Relaxed structures: Bi2SbAsSeTe5

Sheets with different numbers of (001) layers were taken from layered Bi2SbAsSeTe5, stacked as in the bulk. Indices refer to the conventional cell of the ordered crystal (Pm). Each sheet stands free in vacuum, and its atoms and in-plane lattice relaxed.

Bi2SbAsSeTe5 (Pm), relaxed in PBE+D3(BJ) (VASP):
{"group": "Pm", "cell": {"a": 7.328, "b": 4.228, "c": 10.161, "beta": 104.09}, "sites": [["As", "1a", 0.5938, 0, 0.8079], ["Bi", "1b", 0.1175, 0.5, 0.8068], ["Bi", "1b", 0.8885, 0.5, 0.202], ["Sb", "1a", 0.3996, 0, 0.1745], ["Se", "1b", 0.5046, 0.5, 0.9911], ["Te", "1a", 0.2365, 0, 0.6272], ["Te", "1a", 0.7772, 0, 0.3847], ["Te", "1a", 0.988, 0, 0.9975], ["Te", "1b", 0.2988, 0.5, 0.3528], ["Te", "1b", 0.6956, 0.5, 0.6554]]}

A sheet of Bi2SbAsSeTe5 (Pm), 1 layer, relaxed in PBE+D3(BJ) (VASP):
10
Lattice="7.3137 0 0 0 4.194 0 0 0 20.4757" pbc="T T F"
Te 2.682 0 6.492
Te 5.916 2.097 6.759
Bi 1.336 2.097 8.244
As 4.821 0 8.298
Te 7.23 0 10.134
Se 3.708 2.097 10.091
Sb 2.492 0 11.933
Bi 6.012 2.097 12.167
Te 1.313 2.097 13.706
Te 4.714 0 13.939

A sheet of Bi2SbAsSeTe5 (Pm), 2 layers, relaxed in PBE+D3(BJ) (VASP):
20
Lattice="7.3177 0 0 0 4.2091 0 0 0 30.4364" pbc="T T F"
Te 2.734 0 6.526
Te 5.969 2.105 6.795
As 4.87 0 8.32
Bi 1.389 2.105 8.275
Se 3.762 2.105 10.107
Te 7.29 0 10.171
Sb 2.545 0 11.94
Bi 6.061 2.105 12.197
Te 1.363 2.105 13.7
Te 4.789 0 14.002
Te 0.229 0 16.42
Te 3.52 2.105 16.705
As 2.411 0 18.233
Bi 6.238 2.105 18.195
Se 1.291 2.105 20.03
Te 4.803 0 20.065
Sb 0.071 0 21.862
Bi 3.588 2.105 22.098
Te 6.21 2.105 23.629
Te 2.29 0 23.864
